Relaxed structures: CuBiOTe

Biaxial strain was applied to CuBiOTe in the (001) plane. Positive strain is tensile. Indices refer to the conventional cell of the ordered crystal (P4/nmm). The atoms and the rest of the lattice relaxed, so that the only stress is the imposed one.

CuBiOTe (P4/nmm), relaxed in MS2 (VASP):
{"group": "P4/nmm", "origin": 2, "cell": {"a": 3.993, "c": 9.509}, "sites": [["Bi", "2c", 0.25, 0.25, 0.8703], ["Cu", "2b", 0.25, 0.75, 0.5], ["O", "2a", 0.25, 0.75, 0], ["Te", "2c", 0.25, 0.25, 0.3222]]}

CuBiOTe (P4/nmm), -1% biaxial strain in the (001) plane, relaxed in PBE (VASP):
{"group": "P4/nmm", "origin": 2, "cell": {"a": 4.02, "c": 9.838}, "sites": [["Bi", "2c", 0.25, 0.25, 0.8731], ["Cu", "2b", 0.25, 0.75, 0.5], ["O", "2a", 0.25, 0.75, 0], ["Te", "2c", 0.25, 0.25, 0.3216]]}

CuBiOTe (P4/nmm), -1% biaxial strain in the (001) plane, relaxed in MS2 (VASP):
{"group": "P4/nmm", "origin": 2, "cell": {"a": 3.953, "c": 9.612}, "sites": [["Bi", "2c", 0.25, 0.25, 0.8699], ["Cu", "2b", 0.25, 0.75, 0.5], ["O", "2a", 0.25, 0.75, 0], ["Te", "2c", 0.25, 0.25, 0.3221]]}

CuBiOTe (P4/nmm), -0.5% biaxial strain in the (001) plane, relaxed in PBE (VASP):
{"group": "P4/nmm", "origin": 2, "cell": {"a": 4.04, "c": 9.786}, "sites": [["Bi", "2c", 0.25, 0.25, 0.8733], ["Cu", "2b", 0.25, 0.75, 0.5], ["O", "2a", 0.25, 0.75, 0], ["Te", "2c", 0.25, 0.25, 0.3217]]}

CuBiOTe (P4/nmm), -0.5% biaxial strain in the (001) plane, relaxed in MS2 (VASP):
{"group": "P4/nmm", "origin": 2, "cell": {"a": 3.973, "c": 9.561}, "sites": [["Bi", "2c", 0.25, 0.25, 0.8701], ["Cu", "2b", 0.25, 0.75, 0.5], ["O", "2a", 0.25, 0.75, 0], ["Te", "2c", 0.25, 0.25, 0.3221]]}

CuBiOTe (P4/nmm), +0.5% biaxial strain in the (001) plane, relaxed in PBE (VASP):
{"group": "P4/nmm", "origin": 2, "cell": {"a": 4.081, "c": 9.68}, "sites": [["Bi", "2c", 0.25, 0.25, 0.8738], ["Cu", "2b", 0.25, 0.75, 0.5], ["O", "2a", 0.25, 0.75, 0], ["Te", "2c", 0.25, 0.25, 0.3219]]}

CuBiOTe (P4/nmm), +0.5% biaxial strain in the (001) plane, relaxed in MS2 (VASP):
{"group": "P4/nmm", "origin": 2, "cell": {"a": 4.013, "c": 9.425}, "sites": [["Bi", "2c", 0.25, 0.25, 0.8703], ["Cu", "2b", 0.25, 0.75, 0.5], ["O", "2a", 0.25, 0.75, 0], ["Te", "2c", 0.25, 0.25, 0.322]]}

CuBiOTe (P4/nmm), +1% biaxial strain in the (001) plane, relaxed in PBE (VASP):
{"group": "P4/nmm", "origin": 2, "cell": {"a": 4.101, "c": 9.627}, "sites": [["Bi", "2c", 0.25, 0.25, 0.8741], ["Cu", "2b", 0.25, 0.75, 0.5], ["O", "2a", 0.25, 0.75, 0], ["Te", "2c", 0.25, 0.25, 0.322]]}

CuBiOTe (P4/nmm), +1% biaxial strain in the (001) plane, relaxed in MS2 (VASP):
{"group": "P4/nmm", "origin": 2, "cell": {"a": 4.033, "c": 9.371}, "sites": [["Bi", "2c", 0.25, 0.25, 0.8705], ["Cu", "2b", 0.25, 0.75, 0.5], ["O", "2a", 0.25, 0.75, 0], ["Te", "2c", 0.25, 0.25, 0.322]]}

CuBiOTe (P4/nmm), +1% biaxial strain in the (001) plane, other dimensions held, relaxed in PBE (VASP):
{"group": "P4/nmm", "origin": 2, "cell": {"a": 4.101, "c": 9.733}, "sites": [["Bi", "2c", 0.25, 0.25, 0.8749], ["Cu", "2b", 0.25, 0.75, 0.5], ["O", "2a", 0.25, 0.75, 0], ["Te", "2c", 0.25, 0.25, 0.3228]]}

CuBiOTe (P4/nmm), +1% biaxial strain in the (001) plane, other dimensions held, relaxed in MS2 (VASP):
{"group": "P4/nmm", "origin": 2, "cell": {"a": 4.033, "c": 9.508}, "sites": [["Bi", "2c", 0.25, 0.25, 0.8717], ["Cu", "2b", 0.25, 0.75, 0.5], ["O", "2a", 0.25, 0.75, 0], ["Te", "2c", 0.25, 0.25, 0.3232]]}
